Relaxed structures: K2Te

In K2Te, every K atom was replaced by Na, Rb, Ag or Cs. Each began in the structure of K2Te, and the atoms and the lattice relaxed within its symmetry.

K2Te (Fm-3m), relaxed in LDA (VASP):
{"group": "Fm-3m", "cell": {"a": 7.94}, "sites": [["K", "8c", 0.25, 0.25, 0.25], ["Te", "4a", 0, 0, 0]]}

Rb2Te (Fm-3m), relaxed in LDA (VASP):
{"group": "Fm-3m", "cell": {"a": 8.278}, "sites": [["Rb", "8c", 0.25, 0.25, 0.25], ["Te", "4a", 0, 0, 0]]}

Ag2Te (Fm-3m), unstable to distortion according to a learned potential, relaxed in LDA (VASP):
{"group": "Fm-3m", "cell": {"a": 6.506}, "sites": [["Ag", "8c", 0.25, 0.25, 0.25], ["Te", "4a", 0, 0, 0]]}

Cs2Te (Fm-3m), relaxed in LDA (VASP):
{"group": "Fm-3m", "cell": {"a": 8.637}, "sites": [["Cs", "8c", 0.25, 0.25, 0.25], ["Te", "4a", 0, 0, 0]]}

Rb2Te (Fm-3m), held on the lattice of K2Te, relaxed in LDA (VASP):
{"group": "Fm-3m", "cell": {"a": 7.94}, "sites": [["Rb", "8c", 0.25, 0.25, 0.25], ["Te", "4a", 0, 0, 0]]}
